Relaxed structures: ZrTi2N3

In ZrTi2N3, one Ti atom in 10 was replaced by Nb, Sn or W. All runs used one cell of 30 atoms, in which the atoms and the lattice relaxed.

Nb substituting for Ti in ZrTi2N3 (I4/mmm), 1 in 10, relaxed in PBE (VASP):
{"group": "I4", "cell": {"a": 6.965, "c": 13.188}, "sites": [["N", "2a", 0, 0, 0.1032], ["N", "2a", 0, 0, 0.4299], ["N", "2a", 0, 0, 0.7657], ["N", "8c", 0.1003, 0.3003, 0.6002], ["N", "8c", 0.1004, 0.3005, 0.2696], ["N", "8c", 0.1026, 0.3053, 0.9305], ["Nb", "2a", 0, 0, 0.9269], ["Ti", "2a", 0, 0, 0.2738], ["Ti", "8c", 0.1003, 0.3005, 0.7738], ["Ti", "8c", 0.1009, 0.3014, 0.426], ["Zr", "2a", 0, 0, 0.5986], ["Zr", "8c", 0.1004, 0.3004, 0.1005]]}

Sn substituting for Ti in ZrTi2N3 (I4/mmm), 1 in 10, relaxed in PBE (VASP):
{"group": "I4", "cell": {"a": 7.014, "c": 13.234}, "sites": [["N", "2a", 0, 0, 0.1011], ["N", "2a", 0, 0, 0.4314], ["N", "2a", 0, 0, 0.7679], ["N", "8c", 0.1004, 0.3003, 0.5988], ["N", "8c", 0.101, 0.3041, 0.9296], ["N", "8c", 0.1028, 0.3004, 0.2712], ["Sn", "2a", 0, 0, 0.928], ["Ti", "2a", 0, 0, 0.2749], ["Ti", "8c", 0.0954, 0.2868, 0.4265], ["Ti", "8c", 0.1121, 0.3116, 0.7693], ["Zr", "2a", 0, 0, 0.6003], ["Zr", "8c", 0.1023, 0.3036, 0.1037]]}

W substituting for Ti in ZrTi2N3 (I4/mmm), 1 in 10, relaxed in PBE (VASP):
{"group": "I4", "cell": {"a": 6.957, "c": 13.165}, "sites": [["N", "2a", 0, 0, 0.1021], ["N", "2a", 0, 0, 0.4301], ["N", "2a", 0, 0, 0.7666], ["N", "8c", 0.1003, 0.3007, 0.6001], ["N", "8c", 0.1008, 0.3016, 0.2696], ["N", "8c", 0.1012, 0.3044, 0.9305], ["Ti", "2a", 0, 0, 0.2747], ["Ti", "8c", 0.103, 0.301, 0.774], ["Ti", "8c", 0.1079, 0.3022, 0.4261], ["W", "2a", 0, 0, 0.9266], ["Zr", "2a", 0, 0, 0.5982], ["Zr", "8c", 0.1007, 0.3002, 0.1002]]}
